Relaxed structures: MoS2

Hydrostatic pressure was applied to MoS2. The atoms and the lattice relaxed at each pressure.

MoS2 (R3m), relaxed in optPBE-vdW (VASP):
{"group": "R3m", "cell": {"a": 3.204, "c": 18.991}, "sites": [["Mo", "3a", 0, 0, 0], ["S", "3a", 0, 0, 0.2507], ["S", "3a", 0, 0, 0.416]]}

MoS2 (R3m), relaxed in vdW-DF-cx (SIESTA):
{"group": "R3m", "cell": {"a": 3.16, "c": 18.338}, "sites": [["Mo", "3a", 0, 0, 0], ["S", "3a", 0, 0, 0.5807], ["S", "3a", 0, 0, 0.7526]]}

MoS2 (R3m), at 1 GPa, relaxed in rev-vdW-DF2 (Quantum ESPRESSO):
{"group": "R3m", "cell": {"a": 3.163, "c": 18.126}, "sites": [["Mo", "3a", 0, 0, 0], ["S", "3a", 0, 0, 0.2469], ["S", "3a", 0, 0, 0.4198]]}

MoS2 (R3m), at 1 GPa, relaxed in LDA (VASP):
{"group": "R3m", "cell": {"a": 3.123, "c": 17.691}, "sites": [["Mo", "3a", 0, 0, 0], ["S", "3a", 0, 0, 0.2455], ["S", "3a", 0, 0, 0.4212]]}

MoS2 (R3m), at 1 GPa, relaxed in optPBE-vdW (VASP):
{"group": "R3m", "cell": {"a": 3.195, "c": 18.585}, "sites": [["Mo", "3a", 0, 0, 0], ["S", "3a", 0, 0, 0.2489], ["S", "3a", 0, 0, 0.4178]]}

MoS2 (R3m), at 1 GPa, relaxed in r2SCAN+D3(BJ) (VASP):
{"group": "R3m", "cell": {"a": 3.164, "c": 18.112}, "sites": [["Mo", "3a", 0, 0, 0], ["S", "3a", 0, 0, 0.2476], ["S", "3a", 0, 0, 0.4191]]}

MoS2 (R3m), at 1 GPa, relaxed in HSE06+D3(BJ) (VASP):
{"group": "R3m", "cell": {"a": 3.107, "c": 17.494}, "sites": [["Mo", "3a", 0, 0, 0], ["S", "3a", 0, 0, 0.5782], ["S", "3a", 0, 0, 0.7551]]}

MoS2 (R3m), at 1 GPa, relaxed in vdW-DF-cx (SIESTA):
{"group": "R3m", "cell": {"a": 3.152, "c": 18.032}, "sites": [["Mo", "3a", 0, 0, 0], ["S", "3a", 0, 0, 0.5792], ["S", "3a", 0, 0, 0.754]]}

MoS2 (R3m), at 2 GPa, relaxed in rev-vdW-DF2 (Quantum ESPRESSO):
{"group": "R3m", "cell": {"a": 3.156, "c": 17.888}, "sites": [["Mo", "3a", 0, 0, 0], ["S", "3a", 0, 0, 0.2457], ["S", "3a", 0, 0, 0.421]]}

MoS2 (R3m), at 2 GPa, relaxed in LDA (VASP):
{"group": "R3m", "cell": {"a": 3.116, "c": 17.479}, "sites": [["Mo", "3a", 0, 0, 0], ["S", "3a", 0, 0, 0.2444], ["S", "3a", 0, 0, 0.4223]]}

MoS2 (R3m), at 2 GPa, relaxed in optPBE-vdW (VASP):
{"group": "R3m", "cell": {"a": 3.187, "c": 18.302}, "sites": [["Mo", "3a", 0, 0, 0], ["S", "3a", 0, 0, 0.5809], ["S", "3a", 0, 0, 0.7524]]}

MoS2 (R3m), at 2 GPa, relaxed in r2SCAN+D3(BJ) (VASP):
{"group": "R3m", "cell": {"a": 3.156, "c": 17.89}, "sites": [["Mo", "3a", 0, 0, 0], ["S", "3a", 0, 0, 0.2466], ["S", "3a", 0, 0, 0.4201]]}

MoS2 (R3m), at 2 GPa, relaxed in HSE06+D3(BJ) (VASP):
{"group": "R3m", "cell": {"a": 3.1, "c": 17.331}, "sites": [["Mo", "3a", 0, 0, 0], ["S", "3a", 0, 0, 0.2441], ["S", "3a", 0, 0, 0.4226]]}

MoS2 (R3m), at 2 GPa, relaxed in vdW-DF-cx (SIESTA):
{"group": "R3m", "cell": {"a": 3.145, "c": 17.792}, "sites": [["Mo", "3a", 0, 0, 0], ["S", "3a", 0, 0, 0.2448], ["S", "3a", 0, 0, 0.4219]]}

MoS2 (R3m), at 4 GPa, relaxed in rev-vdW-DF2 (Quantum ESPRESSO):
{"group": "R3m", "cell": {"a": 3.141, "c": 17.537}, "sites": [["Mo", "3a", 0, 0, 0], ["S", "3a", 0, 0, 0.244], ["S", "3a", 0, 0, 0.4228]]}

MoS2 (R3m), at 4 GPa, relaxed in LDA (VASP):
{"group": "R3m", "cell": {"a": 3.104, "c": 17.165}, "sites": [["Mo", "3a", 0, 0, 0.0001], ["S", "3a", 0, 0, 0.576], ["S", "3a", 0, 0, 0.7572]]}

MoS2 (R3m), at 4 GPa, relaxed in optPBE-vdW (VASP):
{"group": "R3m", "cell": {"a": 3.171, "c": 17.884}, "sites": [["Mo", "3a", 0, 0, 0], ["S", "3a", 0, 0, 0.5788], ["S", "3a", 0, 0, 0.7544]]}

MoS2 (R3m), at 4 GPa, relaxed in r2SCAN+D3(BJ) (VASP):
{"group": "R3m", "cell": {"a": 3.142, "c": 17.553}, "sites": [["Mo", "3a", 0, 0, 0], ["S", "3a", 0, 0, 0.5782], ["S", "3a", 0, 0, 0.7551]]}

MoS2 (R3m), at 4 GPa, relaxed in HSE06+D3(BJ) (VASP):
{"group": "R3m", "cell": {"a": 3.088, "c": 17.072}, "sites": [["Mo", "3a", 0, 0, 0], ["S", "3a", 0, 0, 0.576], ["S", "3a", 0, 0, 0.7572]]}

MoS2 (R3m), at 4 GPa, relaxed in vdW-DF-cx (SIESTA):
{"group": "R3m", "cell": {"a": 3.131, "c": 17.457}, "sites": [["Mo", "3a", 0, 0, 0], ["S", "3a", 0, 0, 0.5763], ["S", "3a", 0, 0, 0.7569]]}
